Relaxed structures: CdF2

Biaxial strain was applied to CdF2 in the (111) plane. Positive strain is tensile. The atoms and the rest of the lattice relaxed, so that the only stress is the imposed one.

CdF2 (Fm-3m), -2% biaxial strain in the (111) plane, relaxed in PBE (VASP):
{"group": "R-3m", "cell": {"a": 3.805, "c": 9.806}, "sites": [["Cd", "3a", 0, 0, 0], ["F", "6c", 0, 0, 0.2487]]}

CdF2 (Fm-3m), -1% biaxial strain in the (111) plane, relaxed in PBE (VASP):
{"group": "R-3m", "cell": {"a": 3.844, "c": 9.651}, "sites": [["Cd", "3a", 0, 0, 0], ["F", "6c", 0, 0, 0.2493]]}

CdF2 (Fm-3m), +1% biaxial strain in the (111) plane, relaxed in PBE (VASP):
{"group": "R-3m", "cell": {"a": 3.922, "c": 9.383}, "sites": [["Cd", "3a", 0, 0, 0], ["F", "6c", 0, 0, 0.2507]]}

CdF2 (Fm-3m), +2% biaxial strain in the (111) plane, relaxed in PBE (VASP):
{"group": "R-3m", "cell": {"a": 3.961, "c": 9.264}, "sites": [["Cd", "3a", 0, 0, 0], ["F", "6c", 0, 0, 0.2514]]}

CdF2 (Fm-3m), +2% biaxial strain in the (111) plane, other dimensions held, relaxed in PBE (VASP):
{"group": "R-3m", "cell": {"a": 3.961, "c": 9.511}, "sites": [["Cd", "3a", 0, 0, 0], ["F", "6c", 0, 0, 0.2503]]}
